Ca12Sn3SiO4 (P4/mmm)

Ca12Sn3SiO4 was modelled from Ca3SiO (Pnma) by replacing 75% of the Si by Sn in an ordered pattern.

How was it computed?
r2SCAN: meta-GGA DFT (VASP), gave the structure
HSE06: hybrid DFT (VASP), at the r2SCAN geometry
PBEsol: plane-wave DFT (VASP), relaxed for itself
MACE-MPA-0: machine-learned potential, relaxed for itself

Computing times, on virtual CPUs of a shared Intel Xeon server
Method | k-points | One run
r2SCAN (VASP) | 3×2×3 | not given
r2SCAN (GPAW) | 3×2×3 | 39 min on 8 CPUs
PBEsol (VASP) | 3×2×3 | not given
HSE06 (VASP) | 2×1×2 | not given
MACE-MPA-0 | n/a | under 1 s on 1 CPU
One run is the wall time to compute the 20-atom cell from scratch, at fixed geometry with those k-points, plus any analysis of its bands, orbitals and charges, which differs between methods.

Where are the atoms?
The crystal is tetragonal, P4/mmm (No. 123), with a = 6.784 Å, c = 9.600 Å. Its sites are O 4i (0, 1/2, 0.248); Sn 1c (1/2, 1/2, 0), 1d (1/2, 1/2, 1/2), 1b (0, 0, 1/2); Si 1a (0, 0, 0); Ca 2f (0, 1/2, 0), 2e (0, 1/2, 1/2), 8r (0.248, 0.248, 0.247).

What does the calculation predict?
Property | r2SCAN | HSE06 | PBEsol | MACE-MPA-0
Band gap (eV) | 0.15 | 0.43 | 0.00 | n/a
Formation energy (eV/atom) | −1.765 | n/a | −1.664 | −1.652
Volume per atom (Å³) | 22.09 | n/a | 21.43 | 22.77
Bulk modulus (GPa) | n/a | n/a | n/a | 60

The r2SCAN gap is so narrow that the bands may be crossed or inverted.

What is known of its stability?
At 0 K, MACE-MPA-0 finds no imaginary vibration in a supercell of 80 atoms.